Relaxed structures: Cu8Ge

In Cu8Ge, one Cu atom in 24 (next to 10 Cu and 2 Ge) was replaced by Mn, Co or Pd. All runs used one cell of 27 atoms, in which the atoms and the lattice relaxed.

Cu8Ge (I4/mmm), relaxed in PBEsol:
{"group": "I4/mmm", "cell": {"a": 7.626, "c": 3.621}, "sites": [["Cu", "8h", 0.1682, 0.1682, 0.5], ["Cu", "8i", 0, 0.3354, 0], ["Ge", "2a", 0, 0, 0]]}

Cu8Ge (I4/mmm), relaxed in HSE06:
{"group": "I4/mmm", "cell": {"a": 7.724, "c": 3.715}, "sites": [["Cu", "8h", 0.1674, 0.1674, 0.5], ["Cu", "8i", 0, 0.3351, 0], ["Ge", "2a", 0, 0, 0]]}

Mn substituting for Cu (next to 10 Cu and 2 Ge) in Cu8Ge (I4/mmm), 1 in 24, spin-polarized, relaxed in PBEsol:
{"group": "Fmm2", "cell": {"a": 10.851, "b": 10.901, "c": 10.743}, "sites": [["Cu", "4a", 0, 0, 0.6675], ["Cu", "8c", 0, 0.1667, 0.8321], ["Cu", "8c", 0, 0.1683, 0.168], ["Cu", "8d", 0.1676, 0, 0.8322], ["Cu", "8d", 0.1676, 0, 0.1676], ["Cu", "8d", 0.1707, 0, 0.5003], ["Cu", "16e", 0.1676, 0.1671, 0.0001], ["Cu", "16e", 0.1677, 0.1663, 0.6675], ["Cu", "16e", 0.169, 0.167, 0.3319], ["Ge", "4a", 0, 0, 0.0004], ["Ge", "8c", 0, 0.166, 0.4997], ["Mn", "4a", 0, 0, 0.334]]}

Mn substituting for Cu (next to 10 Cu and 2 Ge) in Cu8Ge (I4/mmm), 1 in 24, spin-polarized, relaxed in r2SCAN:
{"group": "Fmm2", "cell": {"a": 10.846, "b": 10.992, "c": 10.84}, "sites": [["Cu", "4a", 0, 0, 0.6681], ["Cu", "8c", 0, 0.1667, 0.8322], ["Cu", "8c", 0, 0.169, 0.167], ["Cu", "8d", 0.1683, 0, 0.8324], ["Cu", "8d", 0.1688, 0, 0.1665], ["Cu", "8d", 0.1699, 0, 0.5009], ["Cu", "16e", 0.1679, 0.1664, 0.6679], ["Cu", "16e", 0.168, 0.1669, 0], ["Cu", "16e", 0.1691, 0.1676, 0.3319], ["Ge", "4a", 0, 0, 0.0002], ["Ge", "8c", 0, 0.1675, 0.5015], ["Mn", "4a", 0, 0, 0.3318]]}

Co substituting for Cu (next to 10 Cu and 2 Ge) in Cu8Ge (I4/mmm), 1 in 24, spin-polarized, relaxed in PBEsol:
{"group": "Fmm2", "cell": {"a": 10.849, "b": 10.88, "c": 10.648}, "sites": [["Co", "4a", 0, 0, 0.3408], ["Cu", "4a", 0, 0, 0.6664], ["Cu", "8c", 0, 0.1665, 0.8317], ["Cu", "8c", 0, 0.1669, 0.1698], ["Cu", "8d", 0.1648, 0, 0.1701], ["Cu", "8d", 0.1667, 0, 0.8314], ["Cu", "8d", 0.1732, 0, 0.5006], ["Cu", "16e", 0.1665, 0.1677, 0.0003], ["Cu", "16e", 0.1672, 0.1663, 0.6667], ["Cu", "16e", 0.1689, 0.1662, 0.3318], ["Ge", "4a", 0, 0, 0.001], ["Ge", "8c", 0, 0.162, 0.4948]]}

Co substituting for Cu (next to 10 Cu and 2 Ge) in Cu8Ge (I4/mmm), 1 in 24, spin-polarized, relaxed in r2SCAN (doubtful):
{"group": "Fmm2", "cell": {"a": 10.853, "b": 10.926, "c": 10.781}, "sites": [["Co", "4a", 0, 0, 0.3353], ["Cu", "4a", 0, 0, 0.6672], ["Cu", "8c", 0, 0.1668, 0.8319], ["Cu", "8c", 0, 0.1671, 0.1683], ["Cu", "8d", 0.1668, 0, 0.1684], ["Cu", "8d", 0.1677, 0, 0.832], ["Cu", "8d", 0.1699, 0, 0.5006], ["Cu", "16e", 0.1676, 0.1665, 0.6674], ["Cu", "16e", 0.1679, 0.167, 0], ["Cu", "16e", 0.1681, 0.1667, 0.3318], ["Ge", "4a", 0, 0, 0.0001], ["Ge", "8c", 0, 0.1659, 0.499]]}

Pd substituting for Cu (next to 10 Cu and 2 Ge) in Cu8Ge (I4/mmm), 1 in 24, relaxed in PBEsol:
{"group": "Fmm2", "cell": {"a": 10.869, "b": 10.947, "c": 10.75}, "sites": [["Cu", "4a", 0, 0, 0.6662], ["Cu", "8c", 0, 0.1665, 0.8311], ["Cu", "8c", 0, 0.1681, 0.1675], ["Cu", "8d", 0.1672, 0, 0.8313], ["Cu", "8d", 0.1679, 0, 0.1669], ["Cu", "8d", 0.1742, 0, 0.5029], ["Cu", "16e", 0.1673, 0.1672, 0.9998], ["Cu", "16e", 0.1676, 0.1664, 0.6669], ["Cu", "16e", 0.1705, 0.1686, 0.3318], ["Ge", "4a", 0, 0, 0.9995], ["Ge", "8c", 0, 0.1683, 0.5009], ["Pd", "4a", 0, 0, 0.3391]]}

Pd substituting for Cu (next to 10 Cu and 2 Ge) in Cu8Ge (I4/mmm), 1 in 24, relaxed in r2SCAN:
{"group": "Fmm2", "cell": {"a": 10.912, "b": 11.009, "c": 10.776}, "sites": [["Cu", "4a", 0, 0, 0.666], ["Cu", "8c", 0, 0.1666, 0.8312], ["Cu", "8c", 0, 0.1681, 0.1675], ["Cu", "8d", 0.1672, 0, 0.8312], ["Cu", "8d", 0.1681, 0, 0.1668], ["Cu", "8d", 0.1743, 0, 0.503], ["Cu", "16e", 0.1672, 0.1672, 0.9998], ["Cu", "16e", 0.1677, 0.1664, 0.667], ["Cu", "16e", 0.1706, 0.1687, 0.3317], ["Ge", "4a", 0, 0, 0.9994], ["Ge", "8c", 0, 0.1684, 0.501], ["Pd", "4a", 0, 0, 0.3392]]}

Pd substituting for Cu (next to 10 Cu and 2 Ge) in Cu8Ge (I4/mmm), 1 in 24, relaxed in HSE06:
{"group": "Fmm2", "cell": {"a": 11.05, "b": 11.181, "c": 10.875}, "sites": [["Cu", "4a", 0, 0, 0.3355], ["Cu", "8c", 0, 0.1665, 0.1686], ["Cu", "8c", 0, 0.1677, 0.8323], ["Cu", "8d", 0.1665, 0, 0.169], ["Cu", "8d", 0.1667, 0, 0.8326], ["Cu", "8d", 0.175, 0, 0.497], ["Cu", "16e", 0.166, 0.1675, 0.0003], ["Cu", "16e", 0.1675, 0.1664, 0.3335], ["Cu", "16e", 0.1704, 0.1684, 0.668], ["Ge", "4a", 0, 0, 0.0006], ["Ge", "8c", 0, 0.1674, 0.5], ["Pd", "4a", 0, 0, 0.658]]}
